Relaxed structures: BaAuGa2

Films of BaAuGa2 with (001) faces were cut to different thicknesses. Each has the bulk's composition, and bare surfaces. Indices refer to the conventional cell of the ordered crystal (Cmcm). The in-plane lattice was held at the bulk's, and all atoms relaxed.

The (001) surface of BaAuGa2 (Cmcm), 3.6 Å film, relaxed in r2SCAN:
4
Lattice="4.3671 0 0 -2.1836 6.2282 0 0 0 15.7137" pbc="T T F"
Ga 2.184 2.062 6.586
Au 0 2.755 7.857
Ba 2.184 5.525 7.857
Ga 2.184 2.062 9.128

The (001) surface of BaAuGa2 (Cmcm), 3.6 Å film, relaxed in PBEsol:
4
Lattice="4.353 0 0 -2.1765 6.0927 0 0 0 15.7137" pbc="T T F"
Ga 2.177 2.009 6.583
Au 0 2.709 7.857
Ba 2.177 5.408 7.857
Ga 2.177 2.009 9.131

The (001) surface of BaAuGa2 (Cmcm), 7.2 Å film, relaxed in r2SCAN:
8
Lattice="4.3671 0 0 -2.1836 6.2282 0 0 0 19.3151" pbc="T T F"
Ga 2.184 2.246 7.114
Ba 2.184 5.661 7.308
Au 0 2.757 8.541
Ga 2.184 1.26 9.456
Ga 0 4.968 9.859
Au 2.184 3.472 10.774
Ba 0 0.567 12.007
Ga 0 3.983 12.201

The (001) surface of BaAuGa2 (Cmcm), 7.2 Å film, relaxed in PBEsol:
8
Lattice="4.353 0 0 -2.1765 6.0927 0 0 0 19.3151" pbc="T T F"
Ga 2.177 2.162 7.117
Ba 2.177 5.506 7.352
Au 0 2.635 8.573
Ga 2.177 1.235 9.487
Ga 0 4.858 9.828
Au 2.177 3.458 10.742
Ba 0 0.586 11.963
Ga 0 3.93 12.198

The (001) surface of BaAuGa2 (Cmcm), 10.8 Å film, relaxed in r2SCAN:
12
Lattice="4.3671 0 0 -2.1836 6.2282 0 0 0 22.9165" pbc="T T F"
Ga 2.184 1.596 6.832
Ba 2.184 5.323 7.33
Au 0 2.599 7.892
Ga 2.184 2.47 9.261
Ga 0 4.421 10.023
Ba 0 0.815 11.458
Au 2.184 3.684 11.458
Ga 0 4.421 12.894
Ga 2.184 2.47 13.656
Au 0 2.599 15.025
Ba 2.184 5.323 15.587
Ga 2.184 1.596 16.084

The (001) surface of BaAuGa2 (Cmcm), 10.8 Å film, relaxed in PBEsol:
12
Lattice="4.353 0 0 -2.1765 6.0927 0 0 0 22.9165" pbc="T T F"
Ga 2.177 1.81 6.712
Ba 2.177 5.321 7.522
Au 0 2.644 7.88
Ga 2.177 2.167 9.286
Ga 0 4.224 10.031
Ba 0 0.7 11.458
Au 2.176 3.477 11.458
Ga 0 4.224 12.885
Ga 2.177 2.167 13.631
Au 0 2.644 15.036
Ba 2.177 5.321 15.395
Ga 2.177 1.81 16.204

The (001) surface of BaAuGa2 (Cmcm), 14.4 Å film, relaxed in r2SCAN:
16
Lattice="4.3671 0 0 -2.1836 6.2282 0 0 0 26.518" pbc="T T F"
Ga 2.184 1.561 6.799
Ba 2.184 5.222 7.314
Au 0 2.487 7.866
Ga 2.184 2.282 9.283
Ga 0 4.179 10.003
Ba 0 0.642 11.406
Au 2.184 3.468 11.521
Ga 0 4.199 12.791
Ga 2.184 2.029 13.727
Au 0 2.76 14.997
Ba 2.184 5.586 15.112
Ga 2.184 2.049 16.515
Ga 0 3.946 17.234
Au 2.184 3.741 18.652
Ba 0 1.006 19.204
Ga 0 4.668 19.719

The (001) surface of BaAuGa2 (Cmcm), 14.4 Å film, relaxed in PBEsol:
16
Lattice="4.353 0 0 -2.1765 6.0927 0 0 0 26.518" pbc="T T F"
Ga 2.176 1.546 6.796
Ba 2.177 5.104 7.429
Au 0 2.437 7.907
Ga 2.177 2.109 9.33
Ga 0 4.094 10.023
Ba 0 0.631 11.455
Au 2.177 3.395 11.516
Ga 0 4.124 12.801
Ga 2.177 1.969 13.717
Au 0 2.698 15.002
Ba 2.176 5.462 15.063
Ga 2.176 1.999 16.495
Ga 0 3.984 17.188
Au 2.177 3.656 18.611
Ba 0 0.989 19.089
Ga 0 4.547 19.722
